Relaxed structures: Au3Cu2

In Au3Cu2, one Cu atom in 10 was replaced by Li, Fe or Pt. All runs used one cell of 25 atoms, in which the atoms and the lattice relaxed.

Au3Cu2 (I4/mmm), relaxed in r2SCAN:
{"group": "I4/mmm", "cell": {"a": 2.831, "c": 18.917}, "sites": [["Au", "2a", 0, 0, 0], ["Au", "4e", 0, 0, 0.1909], ["Cu", "4e", 0, 0, 0.404]]}

Au3Cu2 (I4/mmm), relaxed in PBEsol:
{"group": "I4/mmm", "cell": {"a": 2.813, "c": 18.678}, "sites": [["Au", "2a", 0, 0, 0], ["Au", "4e", 0, 0, 0.1918], ["Cu", "4e", 0, 0, 0.4037]]}

Li substituting for Cu in Au3Cu2 (I4/mmm), 1 in 10, relaxed in r2SCAN:
{"group": "I4", "cell": {"a": 6.32, "c": 18.99}, "sites": [["Au", "2a", 0, 0, 0.608], ["Au", "2a", 0, 0, 0.8007], ["Au", "2a", 0, 0, 0.9923], ["Au", "8c", 0.0995, 0.2997, 0.3], ["Au", "8c", 0.0996, 0.3, 0.4904], ["Au", "8c", 0.0998, 0.2992, 0.1095], ["Cu", "2a", 0, 0, 0.3952], ["Cu", "8c", 0.0954, 0.2989, 0.7039], ["Cu", "8c", 0.1007, 0.2984, 0.8963], ["Li", "2a", 0, 0, 0.2038]]}

Li substituting for Cu in Au3Cu2 (I4/mmm), 1 in 10, relaxed in PBEsol:
{"group": "I4", "cell": {"a": 6.266, "c": 18.836}, "sites": [["Au", "2a", 0, 0, 0.6072], ["Au", "2a", 0, 0, 0.8008], ["Au", "2a", 0, 0, 0.9928], ["Au", "8c", 0.0995, 0.2997, 0.2999], ["Au", "8c", 0.0997, 0.2994, 0.1086], ["Au", "8c", 0.1, 0.3, 0.4913], ["Cu", "2a", 0, 0, 0.3957], ["Cu", "8c", 0.0957, 0.2986, 0.7036], ["Cu", "8c", 0.1007, 0.299, 0.8966], ["Li", "2a", 0, 0, 0.2035]]}

Fe substituting for Cu in Au3Cu2 (I4/mmm), 1 in 10, spin-polarized, relaxed in r2SCAN:
{"group": "I4", "cell": {"a": 6.398, "c": 18.594}, "sites": [["Au", "2a", 0, 0, 0.6077], ["Au", "2a", 0, 0, 0.8017], ["Au", "2a", 0, 0, 0.9898], ["Au", "8c", 0.1004, 0.3006, 0.109], ["Au", "8c", 0.1005, 0.3005, 0.2999], ["Au", "8c", 0.1007, 0.3004, 0.4911], ["Cu", "2a", 0, 0, 0.3965], ["Cu", "8c", 0.0992, 0.2976, 0.7038], ["Cu", "8c", 0.1011, 0.3019, 0.8963], ["Fe", "2a", 0, 0, 0.2035]]}

Fe substituting for Cu in Au3Cu2 (I4/mmm), 1 in 10, spin-polarized, relaxed in PBEsol:
{"group": "I4", "cell": {"a": 6.325, "c": 18.53}, "sites": [["Au", "2a", 0, 0, 0.608], ["Au", "2a", 0, 0, 0.8008], ["Au", "2a", 0, 0, 0.9906], ["Au", "8c", 0.1005, 0.3001, 0.1081], ["Au", "8c", 0.1006, 0.3003, 0.4919], ["Au", "8c", 0.1006, 0.3002, 0.3], ["Cu", "2a", 0, 0, 0.3968], ["Cu", "8c", 0.101, 0.3015, 0.8965], ["Cu", "8c", 0.1012, 0.2999, 0.7036], ["Fe", "2a", 0, 0, 0.2034]]}

Pt substituting for Cu in Au3Cu2 (I4/mmm), 1 in 10, relaxed in r2SCAN:
{"group": "I4", "cell": {"a": 6.374, "c": 18.864}, "sites": [["Au", "2a", 0, 0, 0.6139], ["Au", "2a", 0, 0, 0.7962], ["Au", "2a", 0, 0, 0.9908], ["Au", "8c", 0.0994, 0.2992, 0.4905], ["Au", "8c", 0.1025, 0.3039, 0.3034], ["Au", "8c", 0.1045, 0.3048, 0.1051], ["Cu", "2a", 0, 0, 0.3969], ["Cu", "8c", 0.0992, 0.2967, 0.8967], ["Cu", "8c", 0.1064, 0.3083, 0.704], ["Pt", "2a", 0, 0, 0.2036]]}

Pt substituting for Cu in Au3Cu2 (I4/mmm), 1 in 10, relaxed in PBEsol:
{"group": "I4", "cell": {"a": 6.308, "c": 18.788}, "sites": [["Au", "2a", 0, 0, 0.0118], ["Au", "2a", 0, 0, 0.1969], ["Au", "2a", 0, 0, 0.3918], ["Au", "8c", 0.0993, 0.2993, 0.8912], ["Au", "8c", 0.1023, 0.3037, 0.7033], ["Au", "8c", 0.104, 0.3043, 0.5047], ["Cu", "2a", 0, 0, 0.797], ["Cu", "8c", 0.0993, 0.2968, 0.297], ["Cu", "8c", 0.105, 0.3067, 0.1037], ["Pt", "2a", 0, 0, 0.6035]]}
